Crystal record: Na2Li2Se3S (P3m1)

This crystal was built from NaLiS2 (P3m1; itself made from NaS by substitution) by replacing 75% of the S by Se in an ordered pattern.

How was it computed?
Quantum ESPRESSO relaxed the cell in PBE, with PseudoDojo 0.4.1 norm-conserving PBE pseudopotentials, cutoffs of 80 Ry for the orbitals and 320 Ry for the density, and Gaussian smearing of 0.02 eV. That geometry also served for G0W0@PBEsol (VASP). A copy was also relaxed with the machine-learned potential PET-OMat-S.

Computing times, on virtual CPUs of a shared server
Method | k-points | One run
PBE (Quantum ESPRESSO) | 7×7×3 | 5 min on 2 CPUs
SCAN (GPAW) | 7×7×3 | not given
G0W0@PBEsol (VASP) | 3×3×1 | not given
PET-OMat-S | n/a | under 1 s on 1 CPU
One run is the wall time to compute the 8-atom cell from scratch, at fixed geometry with those k-points, plus any analysis of its bands, orbitals and charges, which differs between methods.

A machine-learned potential finds that this structure, once disturbed, distorts and gains at least 13 meV per atom. The G0W0@PBEsol gap is rough, as its k-mesh is coarse. The formation energy's elemental references include the S8 molecule.

Where are the atoms?
The crystal is trigonal (P3m1). Its primitive cell in extended XYZ format, in Å:
8
Lattice="4.4327 0 0 -2.2163 3.8388 0 0 0 10.4461" pbc="T T T"
Li 0 0 5.272
Li 2.216 1.28 7.672
Na 0 0 10.42
Na 0 2.559 2.733
S 0 2.559 6.556
Se 2.216 1.28 1.498
Se 2.216 1.28 3.993
Se 0 2.559 8.863

What is known of its stability?
At 0 K, PET-OMat-S finds it unstable, with imaginary vibration at the zone centre (down to 65i cm⁻¹).

What does the calculation predict?
Property | Method and value
Band gap (eV) | PBE gives 0.46, G0W0@PBEsol gives 1.40
Formation energy (eV/atom) | PBE gives −0.824, PET-OMat-S gives −0.830
Volume per atom (Å³) | PBE gives 22.22, PET-OMat-S gives 22.28
Harmonic-mean electron mass (m_e) | PBE gives 0.273

In PBE the gap is nearly direct; the valence edge is mainly Se p and S p. Local-orbital PBE+D3 in the program CP2K has no result, as it failed a test of convergence.